Tetragonal InLi3H8N4 from first principles

This crystal was derived from NaLi3H8N4 (I-4) by replacing Na by Ag, then replacing Ag by In.

PBEsol: plane-wave DFT (VASP), gave the structure
HSE06@PBE: hybrid DFT (GPAW), at the PBEsol geometry
PET-MAD-S 1.6: machine-learned potential, relaxed for itself

Computing times, on virtual CPUs of a shared server
Method | k-points | One run
PBEsol (VASP) | 5×5×5 | not given
revTPSS (VASP) | 5×5×5 | not given
HSE06@PBE (GPAW) | 3×3×3 | 2.2 min on 2 CPUs
PET-MAD-S 1.6 | n/a | under 1 s on 1 CPU
One run is the wall time to compute the 16-atom cell from scratch, at fixed geometry with those k-points, plus any analysis of its bands, orbitals and charges, which differs between methods.

A machine-learned potential finds that this structure, once disturbed, distorts and gains at least 24 meV per atom. The HSE06@PBE k-mesh misses a band edge, which was reached by a step of 0.46 eV along the PBEsol bands.

The crystal is tetragonal (I-4). Its primitive cell in POSCAR format:
InLi3H8N4
1.0
-4.9983 0 0
0 -4.9983 0
-2.4992 -2.4992 6.4584
H Li N In
8 3 4 1
Direct
0.576 0.3255 0.2027
0.5282 0.424 0.7973
0.6745 0.7787 0.7973
0.2213 0.4718 0.2027
0.7686 0.1019 0.2951
0.397 0.2314 0.7049
0.8981 0.0637 0.7049
0.9363 0.603 0.2951
0 0 0
0.4826 0.9826 0.0347
0.0174 0.5174 0.9653
0.6863 0.159 0.1781
0.3371 0.3137 0.8219
0.841 0.8643 0.8219
0.1357 0.6629 0.1781
0.25 0.75 0.5

Band gap (eV): PBEsol gives 1.22, HSE06@PBE gives 2.08
Formation energy (eV/atom): PBEsol gives −0.411, PET-MAD-S 1.6 gives −0.360
Volume per atom (Å³): PBEsol gives 10.08, PET-MAD-S 1.6 gives 10.79
Harmonic-mean electron mass (m_e): PBEsol gives 1.153

In PBEsol the gap is nearly direct; the valence edge is mainly N p and In s.

At 0 K, PET-MAD-S 1.6 finds it unstable, with imaginary vibration at the zone centre (down to 120i cm⁻¹).